Relaxed structures: Te

Shear strain was applied to pure Te between [1-100] and [11-20]. The strain is the decrease of the right angle between them, in hundredths of a radian. Only the atoms relaxed in the strained cells.

Te (P3121), +0.75% shear strain between [1-100] and [11-20], relaxed in PBE+D3(BJ) (VASP):
3
Lattice="3.7405 2.1689 0 -3.7244 2.1409 0 0 0 5.9749" pbc="T T T"
Te 0.016 3.08 0.001
Te -2.659 2.756 1.991
Te -1.065 0.615 3.983

Te (P3121), +1.5% shear strain between [1-100] and [11-20], relaxed in PBE+D3(BJ) (VASP):
3
Lattice="3.7486 2.1829 0 -3.7163 2.1269 0 0 0 5.9749" pbc="T T T"
Te 0.032 3.08 0.003
Te -2.65 2.742 1.99
Te -1.065 0.615 3.982

Te (P3121), +2.25% shear strain between [1-100] and [11-20], relaxed in PBE+D3(BJ) (VASP):
3
Lattice="3.7567 2.1969 0 -3.7082 2.1129 0 0 0 5.9749" pbc="T T T"
Te 0.048 3.08 0.004
Te -2.642 2.728 1.989
Te -1.065 0.614 3.981
